Relaxed structures: KInSbH

Films of KInSbH with (11-20) faces were cut to different thicknesses. Each has the bulk's composition, and bare surfaces. Indices refer to the conventional cell of the ordered crystal (R3m). The in-plane lattice was held at the bulk's, and all atoms relaxed.

KInSbH (R3m), relaxed in PBEsol:
{"group": "R3m", "cell": {"a": 4.534, "c": 19.109}, "sites": [["H", "3a", 0, 0, 0.3848], ["In", "3a", 0, 0, 0.4804], ["K", "3a", 0, 0, 0.0004], ["Sb", "3a", 0, 0, 0.2022]]}

KInSbH (R3m), relaxed in r2SCAN+D3(BJ):
{"group": "R3m", "cell": {"a": 4.541, "c": 19.2}, "sites": [["H", "3a", 0, 0, 0.6142], ["In", "3a", 0, 0, 0.5195], ["K", "3a", 0, 0, 0.0001], ["Sb", "3a", 0, 0, 0.7983]]}

The (11-20) surface of KInSbH (R3m), 6.8 Å film, relaxed in HSE06:
12
Lattice="7.0309 0.0375 0 -3.0076 7.319 0 0 0 17.5342" pbc="T T F"
Sb 1.982 4.895 6.212
K -1.523 3.831 6.303
H -1.418 6.67 6.721
In 0.347 6.905 7.013
Sb 3.701 1.775 8.767
H -0.065 2.844 8.767
In 1.535 3.712 8.767
K 3.803 7.284 8.767
In 0.347 6.905 10.521
H -1.418 6.67 10.813
K -1.523 3.831 11.232
Sb 1.982 4.895 11.322

The (11-20) surface of KInSbH (R3m), 6.8 Å film, relaxed in PBEsol:
12
Lattice="6.8866 -0.0005 0 -2.9851 7.2644 0 0 0 17.5342" pbc="T T F"
Sb 1.956 4.843 6.225
K -1.493 3.785 6.329
H -1.456 6.593 6.71
In 0.305 6.83 7.042
Sb 3.626 1.771 8.767
H -0.15 2.837 8.767
In 1.462 3.697 8.767
K 3.704 7.186 8.767
In 0.305 6.83 10.493
H -1.456 6.593 10.824
K -1.493 3.785 11.205
Sb 1.956 4.843 11.309

The (11-20) surface of KInSbH (R3m), 6.8 Å film, relaxed in r2SCAN:
12
Lattice="7.0021 0.0259 0 -3.0073 7.3184 0 0 0 17.5342" pbc="T T F"
Sb 1.98 4.896 6.21
K -1.525 3.811 6.319
H -1.436 6.662 6.706
In 0.326 6.891 7.011
Sb 3.681 1.761 8.767
H -0.077 2.865 8.767
In 1.531 3.724 8.767
K 3.79 7.289 8.767
In 0.326 6.891 10.523
H -1.436 6.662 10.828
K -1.525 3.811 11.215
Sb 1.98 4.896 11.324

The (11-20) surface of KInSbH (R3m), 6.8 Å film, relaxed in r2SCAN+D3(BJ):
12
Lattice="6.9158 0.0071 0 -2.9898 7.2758 0 0 0 17.5342" pbc="T T F"
Sb 1.963 4.862 6.212
K -1.507 3.753 6.31
H -1.457 6.634 6.662
In 0.296 6.848 6.997
Sb 3.634 1.738 8.767
H -0.105 2.854 8.767
In 1.502 3.706 8.767
K 3.74 7.229 8.767
In 0.296 6.848 10.537
H -1.457 6.634 10.872
K -1.507 3.753 11.225
Sb 1.963 4.862 11.322

The (11-20) surface of KInSbH (R3m), 9.1 Å film, relaxed in HSE06:
16
Lattice="7.0309 0.0375 0 -3.0076 7.319 0 0 0 19.8014" pbc="T T F"
Sb 1.92 5.043 6.047
K 5.373 3.863 6.408
In 0.344 6.716 7.484
H -1.273 5.978 7.906
In 1.609 3.732 8.525
H -0.046 3.018 8.758
K -0.038 0.306 8.873
Sb 3.629 1.742 8.932
K -1.542 3.965 10.928
Sb 2.125 5.402 10.869
H -1.55 6.678 11.043
In 3.113 0.072 11.276
H 0.231 2.319 11.895
In 1.848 3.056 12.318
K 6.877 0.203 13.394
Sb 3.424 1.384 13.754

The (11-20) surface of KInSbH (R3m), 9.1 Å film, relaxed in PBEsol:
16
Lattice="6.8866 -0.0005 0 -2.9851 7.2644 0 0 0 19.8014" pbc="T T F"
Sb 1.841 5.069 6.022
K 5.203 3.823 6.473
In 0.33 6.595 7.678
H -1.228 5.786 8.228
In 1.541 3.677 8.444
H -0.128 2.989 8.691
K 0.012 0.362 8.935
Sb 3.548 1.742 9.025
Sb 2.056 5.374 10.776
K -1.48 3.994 10.866
H -1.621 6.621 11.111
In 3.034 0.045 11.358
H 0.264 2.154 11.574
In 1.822 2.962 12.124
K 6.696 0.191 13.329
Sb 3.334 1.437 13.779

The (11-20) surface of KInSbH (R3m), 9.1 Å film, relaxed in r2SCAN:
16
Lattice="7.0021 0.0259 0 -3.0073 7.3184 0 0 0 19.8014" pbc="T T F"
Sb 1.93 5.091 6.052
K 5.348 3.82 6.425
In 0.307 6.691 7.516
H -1.261 5.898 8.028
In 1.596 3.748 8.513
H -0.065 3.039 8.726
K -0.034 0.326 8.902
Sb 3.6 1.742 8.924
K -1.538 3.986 10.9
Sb 2.096 5.402 10.877
H -1.568 6.698 11.075
In 3.1 0.089 11.288
H 0.242 2.239 11.774
In 1.811 3.032 12.286
K 6.852 0.16 13.376
Sb 3.434 1.432 13.75

The (11-20) surface of KInSbH (R3m), 9.1 Å film, relaxed in r2SCAN+D3(BJ):
16
Lattice="6.9158 0.0071 0 -2.9898 7.2758 0 0 0 19.8014" pbc="T T F"
Sb 1.909 5.079 6.048
K 5.277 3.75 6.422
In 0.273 6.64 7.531
H -1.272 5.826 8.071
In 1.571 3.73 8.503
H -0.087 3.024 8.712
K -0.029 0.337 8.915
Sb 3.558 1.73 8.931
K -1.524 3.975 10.886
Sb 2.063 5.368 10.87
H -1.582 6.662 11.089
In 3.066 0.092 11.298
H 0.223 2.188 11.731
In 1.768 3.002 12.27
K 6.771 0.112 13.38
Sb 3.404 1.441 13.753

The (11-20) surface of KInSbH (R3m), 11.3 Å film, relaxed in HSE06:
20
Lattice="7.0309 0.0375 0 -3.0076 7.319 0 0 0 22.0685" pbc="T T F"
Sb 1.957 4.952 6.17
K 5.458 3.815 6.351
In 0.327 6.701 7.418
H -1.293 5.975 7.822
Sb 3.693 1.783 8.745
In 1.558 3.668 8.669
K 6.873 0.141 8.779
H -0.06 2.869 8.843
In 3.242 0.14 11.034
K -1.484 3.989 11.034
Sb 2.046 5.237 11.034
H -1.487 6.876 11.034
H -0.06 2.869 13.225
K 6.873 0.141 13.289
Sb 3.693 1.783 13.324
In 1.558 3.668 13.4
H -1.293 5.975 14.247
In 0.327 6.701 14.65
K 5.458 3.815 15.718
Sb 1.957 4.952 15.899

The (11-20) surface of KInSbH (R3m), 11.3 Å film, relaxed in PBEsol:
20
Lattice="6.8866 -0.0005 0 -2.9851 7.2644 0 0 0 22.0685" pbc="T T F"
Sb 1.928 4.937 6.215
K -1.538 3.742 6.407
In 0.283 6.589 7.557
H -1.256 5.768 8.116
In 1.476 3.635 8.687
K 6.759 0.129 8.797
Sb 3.618 1.786 8.752
H -0.157 2.854 8.833
In 3.168 0.155 11.034
K -1.484 4.029 11.034
Sb 1.987 5.201 11.034
H -1.544 6.843 11.034
H -0.157 2.854 13.235
K 6.759 0.129 13.272
Sb 3.618 1.786 13.317
In 1.476 3.635 13.382
H -1.256 5.768 13.952
In 0.283 6.589 14.511
K -1.538 3.742 15.662
Sb 1.928 4.937 15.853

The (11-20) surface of KInSbH (R3m), 11.3 Å film, relaxed in r2SCAN:
20
Lattice="7.0021 0.0259 0 -3.0073 7.3184 0 0 0 22.0685" pbc="T T F"
Sb 1.961 4.983 6.176
K 5.438 3.779 6.373
In 0.297 6.666 7.464
H -1.261 5.871 7.991
Sb 3.665 1.78 8.735
In 1.542 3.679 8.668
K 6.858 0.15 8.779
H -0.084 2.89 8.826
In 3.214 0.154 11.034
K -1.497 4.028 11.034
Sb 2.028 5.252 11.034
H -1.518 6.896 11.034
H -0.084 2.89 13.242
K 6.858 0.15 13.29
Sb 3.665 1.78 13.333
In 1.542 3.679 13.401
H -1.261 5.871 14.077
In 0.297 6.666 14.604
K 5.438 3.779 15.695
Sb 1.961 4.983 15.893

The (11-20) surface of KInSbH (R3m), 11.3 Å film, relaxed in r2SCAN+D3(BJ):
20
Lattice="6.9158 0.0071 0 -2.9898 7.2758 0 0 0 22.0685" pbc="T T F"
Sb 1.944 4.96 6.183
K 5.371 3.709 6.37
In 0.264 6.614 7.479
H -1.268 5.794 8.036
Sb 3.621 1.767 8.741
In 1.512 3.662 8.674
K 6.784 0.142 8.795
H -0.111 2.88 8.829
In 3.169 0.153 11.034
K -1.493 4.011 11.034
Sb 2.002 5.225 11.034
H -1.539 6.851 11.034
H -0.111 2.88 13.24
K 6.784 0.142 13.273
Sb 3.621 1.767 13.327
In 1.512 3.662 13.395
H -1.268 5.794 14.033
In 0.264 6.614 14.589
K 5.371 3.709 15.699
Sb 1.944 4.96 15.886

The (11-20) surface of KInSbH (R3m), 13.6 Å film, relaxed in HSE06:
24
Lattice="7.0309 0.0375 0 -3.0076 7.319 0 0 0 24.3356" pbc="T T F"
Sb 1.925 4.923 6.11
K 5.409 3.78 6.379
In 0.346 6.635 7.472
H -1.25 5.872 7.934
In 1.565 3.623 8.603
K 6.923 0.156 8.741
Sb 3.663 1.719 8.817
H -0.067 2.855 8.804
Sb 2.1 5.286 10.899
K -1.5 3.933 10.963
In 3.194 0.079 11.118
H -1.514 6.754 11.068
In 1.69 3.739 13.218
H -0.01 3.095 13.267
K 0.004 0.274 13.373
Sb 3.604 1.627 13.436
Sb 2.16 5.378 15.518
H -1.571 6.514 15.531
K 5.419 3.815 15.594
In 0.061 7.283 15.733
H 0.254 2.213 16.401
In 1.849 2.976 16.864
K 6.913 0.121 17.957
Sb 3.429 1.263 18.225

The (11-20) surface of KInSbH (R3m), 13.6 Å film, relaxed in PBEsol:
24
Lattice="6.8866 -0.0005 0 -2.9851 7.2644 0 0 0 24.3356" pbc="T T F"
Sb 1.892 4.904 6.15
K 5.289 3.703 6.441
In 0.309 6.524 7.607
H -1.232 5.698 8.171
In 1.495 3.584 8.618
K 6.814 0.137 8.756
H -0.15 2.828 8.8
Sb 3.596 1.71 8.853
Sb 2.053 5.255 10.889
K -1.48 3.942 10.955
In 3.113 0.078 11.139
H -1.576 6.7 11.084
In 1.621 3.71 13.196
H -0.084 3.068 13.252
K 0.013 0.309 13.381
Sb 3.545 1.623 13.447
Sb 2.103 5.342 15.483
H -1.642 6.461 15.535
K 5.322 3.769 15.58
In 0.003 7.217 15.717
H 0.261 2.066 16.165
In 1.801 2.892 16.728
K 6.782 0.071 17.894
Sb 3.384 1.272 18.185

The (11-20) surface of KInSbH (R3m), 13.6 Å film, relaxed in r2SCAN:
24
Lattice="7.0021 0.0259 0 -3.0073 7.3184 0 0 0 24.3356" pbc="T T F"
Sb 1.934 4.948 6.115
K 5.389 3.735 6.391
In 0.31 6.605 7.493
H -1.246 5.801 8.025
In 1.559 3.635 8.605
K 6.905 0.157 8.741
Sb 3.638 1.707 8.809
H -0.08 2.871 8.794
K -1.502 3.946 10.946
Sb 2.093 5.301 10.903
In 3.171 0.083 11.123
H -1.537 6.757 11.078
In 1.667 3.742 13.212
H -0.033 3.098 13.258
K 0.001 0.286 13.389
Sb 3.597 1.641 13.432
Sb 2.135 5.367 15.527
H -1.584 6.531 15.542
K 5.401 3.816 15.595
In 0.055 7.294 15.731
H 0.258 2.142 16.31
In 1.814 2.946 16.842
K 6.892 0.076 17.945
Sb 3.437 1.289 18.22

The (11-20) surface of KInSbH (R3m), 13.6 Å film, relaxed in r2SCAN+D3(BJ):
24
Lattice="6.9158 0.0071 0 -2.9898 7.2758 0 0 0 24.3356" pbc="T T F"
Sb 1.918 4.925 6.125
K 5.322 3.664 6.398
In 0.28 6.556 7.508
H -1.255 5.733 8.063
In 1.532 3.622 8.617
K 6.831 0.149 8.761
Sb 3.594 1.692 8.825
H -0.103 2.862 8.802
Sb 2.068 5.272 10.913
K -1.493 3.92 10.959
In 3.125 0.075 11.13
H -1.561 6.708 11.088
H -0.066 3.07 13.247
In 1.63 3.712 13.206
K 0.001 0.282 13.376
Sb 3.563 1.634 13.423
Sb 2.1 5.33 15.51
H -1.598 6.5 15.534
K 5.336 3.787 15.574
In 0.037 7.26 15.719
H 0.24 2.095 16.273
In 1.775 2.918 16.828
K 6.817 0.026 17.937
Sb 3.413 1.287 18.21
